Relaxed structures: PbTe2

In PbTe2, a fraction x of the Pb atoms was replaced by Ge. Every composition used one cell of 12 atoms with 4 of these sites, and the atoms and the lattice relaxed.

PbTe2 (I4/mcm), relaxed in rMS-RPBEl (VASP):
{"group": "I4/mcm", "cell": {"a": 6.994, "c": 8.234}, "sites": [["Pb", "4a", 0, 0, 0.25], ["Te", "8h", 0.1416, 0.3584, 0]]}

PbTe2 (I4/mcm), relaxed in AM05 (SIESTA):
{"group": "I4/mcm", "cell": {"a": 6.968, "c": 8.172}, "sites": [["Pb", "4a", 0, 0, 0.25], ["Te", "8h", 0.1438, 0.3562, 0]]}

Pb3GeTe8 (P422), unstable to distortion according to a learned potential, relaxed in PBEsol (our DFT code):
{"group": "P422", "cell": {"a": 6.825, "c": 7.944}, "sites": [["Ge", "1b", 0, 0, 0.5], ["Pb", "1a", 0, 0, 0], ["Pb", "1c", 0.5, 0.5, 0], ["Pb", "1d", 0.5, 0.5, 0.5], ["Te", "8p", 0.1332, 0.3433, 0.7383]]}

Pb3GeTe8 (P422), unstable to distortion according to a learned potential, relaxed in HSE06 (our DFT code):
{"group": "P422", "cell": {"a": 6.923, "c": 7.999}, "sites": [["Ge", "1b", 0, 0, 0.5], ["Pb", "1a", 0, 0, 0], ["Pb", "1c", 0.5, 0.5, 0], ["Pb", "1d", 0.5, 0.5, 0.5], ["Te", "8p", 0.131, 0.3488, 0.7391]]}

PbGeTe4 (I422), relaxed in PBEsol (our DFT code):
{"group": "I422", "cell": {"a": 6.78, "c": 7.751}, "sites": [["Ge", "2b", 0, 0, 0.5], ["Pb", "2a", 0, 0, 0], ["Te", "8j", 0.1461, 0.3539, 0.75]]}

PbGeTe4 (I422), relaxed in rMS-RPBEl (VASP):
{"group": "I422", "cell": {"a": 6.839, "c": 7.885}, "sites": [["Ge", "2b", 0, 0, 0.5], ["Pb", "2a", 0, 0, 0], ["Te", "8j", 0.1454, 0.3546, 0.75]]}

PbGeTe4 (I422), relaxed in HSE06 (our DFT code):
{"group": "I422", "cell": {"a": 6.875, "c": 7.808}, "sites": [["Ge", "2b", 0, 0, 0.5], ["Pb", "2a", 0, 0, 0], ["Te", "8j", 0.1422, 0.3578, 0.75]]}

PbGeTe4 (I422), relaxed in AM05 (SIESTA):
{"group": "I422", "cell": {"a": 6.845, "c": 7.83}, "sites": [["Ge", "2b", 0, 0, 0.5], ["Pb", "2a", 0, 0, 0], ["Te", "8j", 0.1469, 0.3531, 0.75]]}

PbGe3Te8 (P422), unstable to distortion according to a learned potential, relaxed in PBEsol (our DFT code):
{"group": "P422", "cell": {"a": 6.687, "c": 7.553}, "sites": [["Ge", "1a", 0, 0, 0], ["Ge", "1b", 0, 0, 0.5], ["Ge", "1c", 0.5, 0.5, 0], ["Pb", "1d", 0.5, 0.5, 0.5], ["Te", "8p", 0.1379, 0.3402, 0.759]]}

PbGe3Te8 (P422), unstable to distortion according to a learned potential, relaxed in HSE06 (our DFT code):
{"group": "P422", "cell": {"a": 6.775, "c": 7.628}, "sites": [["Ge", "1a", 0, 0, 0], ["Ge", "1b", 0, 0, 0.5], ["Ge", "1c", 0.5, 0.5, 0], ["Pb", "1d", 0.5, 0.5, 0.5], ["Te", "8p", 0.1348, 0.3454, 0.7588]]}

GeTe2 (I4/mcm), relaxed in r2SCAN (our DFT code):
{"group": "I4/mcm", "cell": {"a": 6.729, "c": 7.51}, "sites": [["Ge", "4a", 0, 0, 0.25], ["Te", "8h", 0.1472, 0.3528, 0]]}

GeTe2 (I4/mcm), relaxed in rMS-RPBEl (VASP):
{"group": "I4/mcm", "cell": {"a": 6.581, "c": 7.501}, "sites": [["Ge", "4a", 0, 0, 0.25], ["Te", "8h", 0.1539, 0.3461, 0]]}

GeTe2 (I4/mcm), relaxed in AM05 (SIESTA):
{"group": "I4/mcm", "cell": {"a": 6.686, "c": 7.42}, "sites": [["Ge", "4a", 0, 0, 0.25], ["Te", "8h", 0.152, 0.348, 0]]}
